Relaxed structures: CsNa2SbSe4

In CsNa2SbSe4, one Se atom in 16 was replaced by P or As. All runs used one cell of 32 atoms, in which the atoms and the lattice relaxed.

P substituting for Se in CsNa2SbSe4 (I-42m), 1 in 16, spin-polarized, relaxed in HSE06:
32
Lattice="7.6953 -7.6953 0 -7.679 -7.679 0.0148 0.0005 7.6957 -9.3461" pbc="T T T"
Sb 3.858 -3.837 -9.317
Cs 0.006 0.006 -9.337
Se -2.387 -5.27 -7.946
Se -5.27 -2.387 -7.946
Se 2.424 -2.385 -7.91
Se -2.385 2.424 -7.91
Na 0.016 -3.838 -6.977
Na -3.838 0.016 -6.977
Na 3.864 0.02 -6.998
Na 0.02 3.864 -6.998
P 1.417 -6.278 -6.11
Se -1.438 -1.438 -6.093
Se 6.29 -1.405 -6.123
Se 1.445 1.445 -6.083
Cs -3.835 -3.835 -4.651
Cs 3.874 -3.821 -4.702
Sb 0 0 -4.676
Sb 0.035 -7.66 -4.646
Se 6.247 -6.257 -3.265
Se 1.439 -1.449 -3.265
Se 1.438 -9.131 -3.208
Se -1.436 -6.257 -3.208
Na 0.016 -11.535 -2.302
Na -3.84 -7.679 -2.302
Na 3.847 -7.707 -2.308
Na -0.012 -3.848 -2.308
Se 2.407 -5.288 -1.45
Se -2.393 -10.089 -1.434
Se -5.285 -5.285 -1.371
Se -2.408 -2.408 -1.408
Cs -0.018 -0.018 -0.056
Sb 3.848 -3.847 -0.03

P substituting for Se in CsNa2SbSe4 (I-42m), 1 in 16, spin-polarized, relaxed in PBEsol:
32
Lattice="7.6677 -7.6677 0 -7.629 -7.629 0.018 -0.0084 7.6593 -8.9945" pbc="T T T"
Sb 3.852 -3.816 -8.961
Cs 0.005 0.005 -8.984
Se -2.335 -5.257 -7.613
Se -5.257 -2.335 -7.613
Se 2.396 -2.345 -7.576
Se -2.345 2.396 -7.576
Na 0.03 -3.816 -6.696
Na -3.816 0.03 -6.696
Na 3.849 0.021 -6.717
Na 0.021 3.849 -6.717
P 1.432 -6.236 -5.94
Se -1.454 -1.454 -5.907
Se 6.232 -1.436 -5.928
Se 1.46 1.46 -5.895
Sb 0.052 -7.615 -4.477
Cs -3.809 -3.809 -4.476
Cs 3.844 -3.824 -4.527
Sb -0.001 -0.001 -4.503
Se 1.468 -9.109 -3.052
Se -1.442 -6.2 -3.052
Se 6.2 -6.211 -3.111
Se 1.457 -1.468 -3.111
Na 0.033 -11.48 -2.201
Na 3.841 -7.673 -2.207
Na -3.813 -7.635 -2.201
Na -0.005 -3.827 -2.207
Se -2.345 -10.012 -1.431
Se -5.273 -5.273 -1.35
Se 2.375 -5.293 -1.439
Se -2.363 -2.363 -1.393
Sb 3.835 -3.832 -0.035
Cs -0.014 -0.014 -0.048

P substituting for Se in CsNa2SbSe4 (I-42m), 1 in 16, spin-polarized, relaxed in r2SCAN:
32
Lattice="7.7006 -7.7006 0 -7.6715 -7.6715 0.02 -0.0027 7.6979 -9.2088" pbc="T T T"
Sb 3.867 -3.834 -9.18
Cs 0.01 0.01 -9.196
Se -2.37 -5.274 -7.813
Se -5.274 -2.37 -7.813
Se 2.418 -2.371 -7.784
Se -2.371 2.418 -7.784
Na 0.021 -3.829 -6.874
Na -3.829 0.021 -6.874
Na 3.866 0.019 -6.883
Na 0.019 3.866 -6.883
P 1.431 -6.27 -6.038
Se -1.445 -1.445 -6.018
Se 6.275 -1.425 -6.041
Se 1.457 1.457 -6.003
Sb 0.044 -7.656 -4.579
Cs -3.827 -3.827 -4.58
Cs 3.865 -3.836 -4.632
Sb 0.002 0.002 -4.606
Se 6.241 -6.25 -3.205
Se 1.45 -1.46 -3.205
Se 1.457 -9.14 -3.147
Se -1.439 -6.243 -3.147
Na 0.026 -11.532 -2.263
Na -3.832 -7.675 -2.263
Na 3.855 -7.709 -2.264
Na -0.008 -3.845 -2.264
Se -2.374 -10.075 -1.423
Se -5.288 -5.288 -1.365
Se 2.398 -5.302 -1.444
Se -2.389 -2.389 -1.396
Sb 3.85 -3.851 -0.032
Cs -0.011 -0.011 -0.043

As substituting for Se in CsNa2SbSe4 (I-42m), 1 in 16, spin-polarized, relaxed in HSE06:
32
Lattice="7.7019 -7.7019 0 -7.7051 -7.7051 0.0207 0.0136 7.7155 -9.3533" pbc="T T T"
Sb 3.867 -3.835 -9.323
Cs 0.027 0.027 -9.341
Se -2.401 -5.284 -7.943
Se -5.284 -2.401 -7.943
Se 2.444 -2.373 -7.914
Se -2.373 2.444 -7.914
Na -0.011 -3.787 -7.049
Na -3.787 -0.011 -7.049
Na 3.879 0.031 -6.99
Na 0.031 3.879 -6.99
As 1.46 -6.242 -6.142
Se -1.435 -1.435 -6.079
Se 6.294 -1.408 -6.114
Se 1.449 1.449 -6.075
Cs 3.908 -3.794 -4.686
Sb 0.005 0.005 -4.667
Sb 0.011 -7.69 -4.628
Cs -3.85 -3.85 -4.647
Se 6.253 -6.265 -3.255
Se 1.437 -1.449 -3.255
Se 1.409 -9.167 -3.186
Se -1.465 -6.293 -3.186
Na -0.005 -11.57 -2.283
Na -3.868 -7.707 -2.283
Na 3.833 -7.727 -2.341
Na -0.025 -3.869 -2.341
Se 2.413 -5.289 -1.466
Se -2.407 -10.108 -1.395
Se -2.428 -2.428 -1.426
Se -5.312 -5.312 -1.338
Cs -0.044 -0.044 -0.062
Sb 3.845 -3.856 -0.027

As substituting for Se in CsNa2SbSe4 (I-42m), 1 in 16, spin-polarized, relaxed in PBEsol:
32
Lattice="7.6625 -7.6625 0 -7.6657 -7.6657 0.0088 0.0069 7.6695 -8.9895" pbc="T T T"
Sb 3.847 -3.816 -8.955
Cs 0.017 0.017 -8.978
Se -2.361 -5.281 -7.606
Se -5.281 -2.361 -7.606
Se 2.409 -2.333 -7.565
Se -2.333 2.409 -7.565
Na -0.009 -3.769 -6.798
Na -3.769 -0.009 -6.798
Na 3.86 0.033 -6.709
Na 0.033 3.86 -6.709
As 1.462 -6.201 -5.977
Se -1.46 -1.46 -5.877
Se 6.225 -1.437 -5.905
Se 1.461 1.461 -5.88
Sb 0.012 -7.65 -4.468
Cs -3.841 -3.841 -4.474
Cs 3.869 -3.794 -4.504
Sb 0 0 -4.487
Se 6.194 -6.21 -3.092
Se 1.452 -1.469 -3.092
Se 1.423 -9.144 -3.035
Se -1.482 -6.24 -3.035
Na 3.811 -7.689 -2.267
Na -0.026 -3.852 -2.267
Na -0.006 -11.517 -2.202
Na -3.855 -7.669 -2.202
Se 2.374 -5.288 -1.451
Se -2.37 -10.032 -1.396
Se -2.393 -2.393 -1.42
Se -5.313 -5.313 -1.299
Cs -0.051 -0.051 -0.052
Sb 3.827 -3.835 -0.028

As substituting for Se in CsNa2SbSe4 (I-42m), 1 in 16, spin-polarized, relaxed in r2SCAN:
32
Lattice="7.7014 -7.7014 0 -7.6998 -7.6998 0.0227 0.0126 7.714 -9.216" pbc="T T T"
Sb 3.872 -3.829 -9.185
Cs 0.028 0.028 -9.197
Se -2.387 -5.29 -7.811
Se -5.29 -2.387 -7.811
Se 2.436 -2.357 -7.786
Se -2.357 2.436 -7.786
Na -0.007 -3.781 -6.956
Na -3.781 -0.007 -6.956
Na 3.879 0.032 -6.878
Na 0.032 3.879 -6.878
As 1.467 -6.234 -6.071
Se -1.445 -1.445 -6.002
Se 6.278 -1.423 -6.033
Se 1.461 1.461 -5.994
Sb 0.016 -7.685 -4.56
Cs -3.846 -3.846 -4.578
Cs 3.894 -3.807 -4.618
Sb 0.005 0.005 -4.597
Se 6.241 -6.254 -3.195
Se 1.448 -1.46 -3.195
Se 1.422 -9.174 -3.125
Se -1.473 -6.279 -3.125
Na -0.002 -11.566 -2.251
Na -3.865 -7.703 -2.251
Na 3.836 -7.725 -2.306
Na -0.023 -3.865 -2.306
Se 2.401 -5.301 -1.46
Se -2.392 -10.093 -1.386
Se -2.411 -2.411 -1.416
Se -5.317 -5.317 -1.327
Sb 3.844 -3.857 -0.029
Cs -0.039 -0.039 -0.05
